Relaxed structures: MgSiN2

Films of MgSiN2 were cut with (010) or (100) faces. Each has the bulk's composition, and bare surfaces. The in-plane lattice was held at the bulk's, and all atoms relaxed.

The (010) surface of MgSiN2 (Pna21), 12.9 Å film, relaxed in PBEsol (VASP):
32
Lattice="4.9938 0 0 0 5.2765 0 0 0 24.7151" pbc="T T F"
N 2.936 2.096 6.505
Mg 4.961 2.153 6.679
N 0.75 0.257 6.908
Si 2.382 0.634 7.013
N 3.247 4.978 8.143
Mg 2.513 3.099 8.245
Si 4.987 4.877 8.314
N 0.418 3.185 8.49
N 0.418 0.547 9.746
Si 4.961 2.247 9.913
Mg 2.533 0.427 9.986
N 3.224 2.371 10.102
N 0.73 2.873 11.347
Si 2.466 2.985 11.539
Mg 0.029 4.808 11.545
N 2.916 4.675 11.76
N 2.916 2.036 12.955
Si 2.466 0.347 13.176
Mg 0.029 2.17 13.17
N 0.73 0.235 13.368
N 3.224 5.009 14.613
Mg 2.533 3.065 14.729
Si 4.961 4.885 14.802
N 0.418 3.185 14.969
N 0.418 0.547 16.225
Si 4.987 2.238 16.401
Mg 2.513 0.461 16.47
N 3.247 2.34 16.572
Si 2.382 3.272 17.702
N 0.75 2.895 17.807
Mg 4.961 4.792 18.037
N 2.936 4.734 18.21

The (100) surface of MgSiN2 (Pna21), 13.2 Å film, relaxed in PBEsol (VASP):
40
Lattice="6.4701 0 0 0 4.9938 0 0 0 24.7003" pbc="T T F"
N 4.194 0.436 6.536
Mg 4.068 2.449 6.601
N 0.629 0.728 6.907
Si 0.752 2.355 7.125
N 5.827 3.248 7.336
Mg 2.476 0.032 7.441
Si 5.572 0.019 7.399
N 2.263 2.939 7.644
N 5.485 0.399 9.169
Mg 5.62 2.517 9.345
Si 2.446 2.455 9.375
N 2.622 0.731 9.464
N 3.842 3.238 10.005
Mg 0.801 0.029 10.136
Si 4.059 4.976 10.086
N 1.001 2.908 10.271
N 4.244 0.427 11.787
Mg 4.026 2.525 11.94
Si 0.81 2.465 11.979
N 0.619 0.73 12.096
N 5.851 3.227 12.604
Si 5.66 4.962 12.722
Mg 2.444 0.028 12.761
N 2.226 2.924 12.913
N 5.469 0.411 14.429
Si 2.412 2.479 14.614
Mg 5.669 2.526 14.564
N 2.628 0.741 14.695
N 3.848 3.228 15.237
Si 4.024 4.952 15.325
Mg 0.85 0.02 15.355
N 0.985 2.896 15.531
N 4.207 0.442 17.057
Si 0.898 2.516 17.301
Mg 3.994 2.529 17.259
N 0.644 0.751 17.364
Si 5.718 4.852 17.576
N 5.841 3.225 17.793
Mg 2.402 4.946 18.1
N 2.276 2.933 18.164
